Relaxed structures: Li2PbGeS3Se

In Li2PbGeS3Se, a fraction x of the S atoms was replaced by Te. Every composition used one cell of 8 atoms with 3 of these sites, and the atoms and the lattice relaxed.

Li2PbGeS3Se (Cm), relaxed in optPBE-vdW (VASP):
{"group": "Cm", "cell": {"a": 8.152, "b": 9.289, "c": 6.188, "beta": 130.16}, "sites": [["Ge", "2a", 0.0254, 0, 0.5173], ["Li", "4b", 0.4992, 0.2593, 0.9995], ["Pb", "2a", 0.499, 0, 0.4729], ["S", "2a", 0.063, 0, 0.9111], ["S", "4b", 0.1776, 0.1985, 0.5063], ["Se", "2a", 0.1533, 0.5, 0.1054]]}

Li2PbGeS3Se (Cm), relaxed in optB88-vdW (CP2K):
{"group": "Cm", "cell": {"a": 8.162, "b": 9.307, "c": 6.206, "beta": 130.1}, "sites": [["Ge", "2a", 0.0247, 0, 0.5165], ["Li", "4b", 0.4991, 0.2588, 0.9997], ["Pb", "2a", 0.4999, 0, 0.4768], ["S", "2a", 0.0596, 0, 0.908], ["S", "4b", 0.1793, 0.1978, 0.5065], ["Se", "2a", 0.1534, 0.5, 0.1047]]}

Li2PbGeTeS2Se (Cm), unstable to distortion according to a learned potential, relaxed in PBEsol (our DFT code):
{"group": "Cm", "cell": {"a": 7.956, "b": 9.128, "c": 6.285, "beta": 127.65}, "sites": [["Ge", "2a", 0.4535, 0, 0.4801], ["Li", "4b", 0.052, 0.2657, 0.0053], ["Pb", "2a", 0.0034, 0, 0.5384], ["S", "4b", 0.3005, 0.1996, 0.4964], ["Se", "2a", 0.4235, 0, 0.0821], ["Te", "2a", 0.3386, 0.5, 0.9144]]}

Li2PbGeTeS2Se (Cm), unstable to distortion according to a learned potential, relaxed in r2SCAN (our DFT code):
{"group": "Cm", "cell": {"a": 8.213, "b": 9.303, "c": 6.353, "beta": 128.34}, "sites": [["Ge", "2a", 0.4561, 0, 0.4799], ["Li", "4b", 0.0365, 0.265, 0.0063], ["Pb", "2a", 0.0115, 0, 0.545], ["S", "4b", 0.3105, 0.1964, 0.4958], ["Se", "2a", 0.4248, 0, 0.0846], ["Te", "2a", 0.3376, 0.5, 0.9047]]}

Li2PbGeTeS2Se (Cm), unstable to distortion according to a learned potential, relaxed in optPBE-vdW (VASP):
{"group": "Cm", "cell": {"a": 8.422, "b": 9.345, "c": 6.425, "beta": 129.15}, "sites": [["Ge", "2a", 0.459, 0, 0.4803], ["Li", "4b", 0.0332, 0.2646, 0.0055], ["Pb", "2a", 0.0024, 0, 0.5455], ["S", "4b", 0.3147, 0.1986, 0.4954], ["Se", "2a", 0.4243, 0, 0.0794], ["Te", "2a", 0.3425, 0.5, 0.9114]]}

Li2PbGeTeS2Se (Cm), unstable to distortion according to a learned potential, relaxed in optB88-vdW (CP2K):
{"group": "Cm", "cell": {"a": 8.432, "b": 9.343, "c": 6.453, "beta": 129.07}, "sites": [["Ge", "2a", 0.4605, 0, 0.4808], ["Li", "4b", 0.0317, 0.2634, 0.0057], ["Pb", "2a", 0.0054, 0, 0.5449], ["S", "4b", 0.313, 0.1979, 0.4946], ["Se", "2a", 0.4265, 0, 0.0812], ["Te", "2a", 0.3423, 0.5, 0.9109]]}

Li2PbGeTe2SSe (Cm), relaxed in PBEsol (our DFT code):
{"group": "Cm", "cell": {"a": 8.206, "b": 10.259, "c": 6.162, "beta": 130.47}, "sites": [["Ge", "2a", 0.0315, 0.5, 0.5284], ["Li", "4b", 0.4145, 0.256, 0.9962], ["Pb", "2a", 0.4882, 0.5, 0.4665], ["S", "2a", 0.3778, 0.5, 0.9225], ["Se", "2a", 0.0078, 0.5, 0.1235], ["Te", "4b", 0.3449, 0.2112, 0.4926]]}

Li2PbGeTe2SSe (Cm), relaxed in r2SCAN (our DFT code):
{"group": "Cm", "cell": {"a": 8.643, "b": 10.258, "c": 6.399, "beta": 130.55}, "sites": [["Ge", "2a", 0.0285, 0.5, 0.5319], ["Li", "4b", 0.4456, 0.2581, 0.9986], ["Pb", "2a", 0.453, 0.5, 0.4352], ["S", "2a", 0.3551, 0.5, 0.9198], ["Se", "2a", 0.0103, 0.5, 0.1453], ["Te", "4b", 0.3429, 0.2062, 0.4945]]}

Li2PbGeTe2SSe (Cm), relaxed in optPBE-vdW (VASP):
{"group": "Cm", "cell": {"a": 8.667, "b": 10.314, "c": 6.512, "beta": 131.36}, "sites": [["Ge", "2a", 0.0262, 0.5, 0.5288], ["Li", "4b", 0.445, 0.2586, 0.9979], ["Pb", "2a", 0.4623, 0.5, 0.4391], ["S", "2a", 0.3623, 0.5, 0.9205], ["Se", "2a", 0.4975, 0, 0.1334], ["Te", "4b", 0.343, 0.209, 0.5004]]}

Li2PbGeTe3Se (Cm), relaxed in PBEsol (our DFT code):
{"group": "Cm", "cell": {"a": 8.228, "b": 10.414, "c": 6.466, "beta": 126.97}, "sites": [["Ge", "2a", 0.0025, 0.5, 0.4992], ["Li", "4b", 0.4662, 0.2372, 0.0099], ["Pb", "2a", 0.4608, 0.5, 0.458], ["Se", "2a", 0.0013, 0.5, 0.13], ["Te", "2a", 0.3769, 0.5, 0.914], ["Te", "4b", 0.3251, 0.2045, 0.4987]]}

Li2PbGeTe3Se (Cm), relaxed in r2SCAN (our DFT code):
{"group": "Cm", "cell": {"a": 8.776, "b": 10.439, "c": 6.592, "beta": 127.62}, "sites": [["Ge", "2a", 0.0043, 0.5, 0.5065], ["Li", "4b", 0.4788, 0.2381, 0.0062], ["Pb", "2a", 0.4346, 0.5, 0.4466], ["Se", "2a", 0.0118, 0.5, 0.1505], ["Te", "2a", 0.359, 0.5, 0.9192], ["Te", "4b", 0.3284, 0.2013, 0.4916]]}

Li2PbGeTe3Se (Cm), relaxed in optPBE-vdW (VASP):
{"group": "Cm", "cell": {"a": 8.716, "b": 10.53, "c": 6.674, "beta": 128.01}, "sites": [["Ge", "2a", 0.0022, 0.5, 0.5028], ["Li", "4b", 0.4791, 0.2375, 0.0082], ["Pb", "2a", 0.4429, 0.5, 0.449], ["Se", "2a", 0.499, 0, 0.1363], ["Te", "2a", 0.3678, 0.5, 0.9193], ["Te", "4b", 0.327, 0.2035, 0.4974]]}
